Relaxed structures: GaBNP

In GaBNP, every Ga atom was replaced by Al or In. Each began in the structure of GaBNP, and the atoms and the lattice relaxed within its symmetry.

GaBNP (P3m1), relaxed in PBE (our DFT code):
{"group": "P3m1", "cell": {"a": 3.209, "c": 5.394}, "sites": [["B", "1a", 0, 0, 0.4582], ["Ga", "1b", "1/3", "2/3", 0.033], ["N", "1a", 0, 0, 0.1646], ["P", "1b", "1/3", "2/3", 0.5942]]}

GaBNP (P3m1), relaxed in PBE+SOC (VASP):
{"group": "P3m1", "cell": {"a": 3.209, "c": 5.393}, "sites": [["B", "1a", 0, 0, 0.4584], ["Ga", "1b", "1/3", "2/3", 0.0328], ["N", "1a", 0, 0, 0.1646], ["P", "1b", "1/3", "2/3", 0.5942]]}

GaBNP (P3m1), relaxed in r2SCAN+D3(BJ)-ATM (our DFT code):
{"group": "P3m1", "cell": {"a": 3.18, "c": 5.345}, "sites": [["B", "1a", 0, 0, 0.4583], ["Ga", "1b", "1/3", "2/3", 0.0335], ["N", "1a", 0, 0, 0.1627], ["P", "1b", "1/3", "2/3", 0.5955]]}

AlBNP (P3m1), relaxed in PBE (our DFT code):
{"group": "P3m1", "cell": {"a": 3.175, "c": 5.333}, "sites": [["Al", "1b", "1/3", "2/3", 0.0479], ["B", "1a", 0, 0, 0.4537], ["N", "1a", 0, 0, 0.1529], ["P", "1b", "1/3", "2/3", 0.5956]]}

AlBNP (P3m1), relaxed in PBE+SOC (VASP):
{"group": "P3m1", "cell": {"a": 3.173, "c": 5.331}, "sites": [["Al", "1b", "1/3", "2/3", 0.0478], ["B", "1a", 0, 0, 0.4538], ["N", "1a", 0, 0, 0.1527], ["P", "1b", "1/3", "2/3", 0.5956]]}

AlBNP (P3m1), relaxed in r2SCAN+D3(BJ)-ATM (our DFT code):
{"group": "P3m1", "cell": {"a": 3.152, "c": 5.293}, "sites": [["Al", "1b", "1/3", "2/3", 0.0487], ["B", "1a", 0, 0, 0.4537], ["N", "1a", 0, 0, 0.1512], ["P", "1b", "1/3", "2/3", 0.5964]]}

InBNP (P3m1), relaxed in PBE (our DFT code):
{"group": "P3m1", "cell": {"a": 3.375, "c": 5.726}, "sites": [["B", "1a", 0, 0, 0.4559], ["In", "1b", "1/3", "2/3", 0.0249], ["N", "1a", 0, 0, 0.1874], ["P", "1b", "1/3", "2/3", 0.5817]]}

InBNP (P3m1), relaxed in PBE+SOC (VASP):
{"group": "P3m1", "cell": {"a": 3.375, "c": 5.725}, "sites": [["B", "1a", 0, 0, 0.4561], ["In", "1b", "1/3", "2/3", 0.0246], ["N", "1a", 0, 0, 0.1875], ["P", "1b", "1/3", "2/3", 0.5818]]}

InBNP (P3m1), relaxed in r2SCAN+D3(BJ)-ATM (our DFT code):
{"group": "P3m1", "cell": {"a": 3.348, "c": 5.674}, "sites": [["B", "1a", 0, 0, 0.4559], ["In", "1b", "1/3", "2/3", 0.0254], ["N", "1a", 0, 0, 0.1858], ["P", "1b", "1/3", "2/3", 0.583]]}

InBNP (P3m1), held on the lattice of GaBNP, relaxed in PBE (our DFT code):
{"group": "P3m1", "cell": {"a": 3.209, "c": 5.394}, "sites": [["B", "1a", 0, 0, 0.4632], ["In", "1b", "1/3", "2/3", 0.018], ["N", "1a", 0, 0, 0.1863], ["P", "1b", "1/3", "2/3", 0.5825]]}

InBNP (P3m1), held on the lattice of GaBNP, relaxed in PBE+SOC (VASP):
{"group": "P3m1", "cell": {"a": 3.209, "c": 5.393}, "sites": [["B", "1a", 0, 0, 0.4633], ["In", "1b", "1/3", "2/3", 0.0178], ["N", "1a", 0, 0, 0.1864], ["P", "1b", "1/3", "2/3", 0.5825]]}

InBNP (P3m1), held on the lattice of GaBNP, relaxed in r2SCAN+D3(BJ)-ATM (our DFT code):
{"group": "P3m1", "cell": {"a": 3.18, "c": 5.345}, "sites": [["B", "1a", 0, 0, 0.463], ["In", "1b", "1/3", "2/3", 0.0182], ["N", "1a", 0, 0, 0.1854], ["P", "1b", "1/3", "2/3", 0.5834]]}
